KLi2AsS4 (I-42m)

KLi2AsS4 was derived from KNa2AsS4 (I-42m) by replacing Na by Li.

We optimised the atoms and lattice with plane-wave HSE06 in our DFT code, keeping the symmetry. For comparison we relaxed it with r2SCAN (our DFT code) and the machine-learned potential PET-MAD-S 1.6.

Computing times, on virtual CPUs of a shared Intel Xeon server
Method | k-points | One run
HSE06 (our DFT code) | 5×5×5 | 2.7 min on 2 CPUs
r2SCAN (our DFT code) | 5×5×5 | 94 s on 1 CPU
r2SCANh (our DFT code) | 3×3×3 | 1.9 min on 1 CPU
PET-MAD-S 1.6 | n/a | 1.3 s on 1 CPU
One run is the wall time to compute the 8-atom cell from scratch, at fixed geometry with those k-points, plus any analysis of its bands, orbitals and charges, which differs between methods. Semilocal runs correct the energies, forces and stresses of r2SCANh (our DFT code) for a coarse k-mesh, and a single run's time leaves them out.

The formation energy's elemental references include the S8 molecule.

Property | HSE06 | r2SCAN | PET-MAD-S 1.6
Band gap (eV) | 3.04 | 2.18 | n/a
Formation energy (eV/atom) | −0.960 | −1.026 | −1.032
Volume per atom (Å³) | 22.59 | 22.42 | 22.41
Bulk modulus (GPa) | n/a | n/a | 30
Harmonic-mean electron mass (m_e) | n/a | 0.609 | n/a

Local-orbital PBEsol in the program GPAW disagrees on the harmonic-mean electron mass, giving 1.063 m_e. LDA in our DFT code disagrees on the volume per atom, giving 20.67 Å³.

At 0 K, HSE06 finds no imaginary vibration at the zone centre.

The crystal is tetragonal (I-42m). Its primitive cell in POSCAR format:
KLi2AsS4
1.0
-3.2853 3.2853 4.1864
3.2853 -3.2853 4.1864
3.2853 3.2853 -4.1864
Li S K As
2 4 1 1
Direct
0.75 0.25 0.5
0.25 0.75 0.5
0.5401 0.5401 0.3804
0.4599 0.8402 0
0.1598 0.1598 0.6196
0.8402 0.4599 0
0 0 0
0.5 0.5 0

K has 8 S at 3.14 to 3.42 Å; Li has 4 S at 2.53 Å; As has 4 S at 2.17 Å.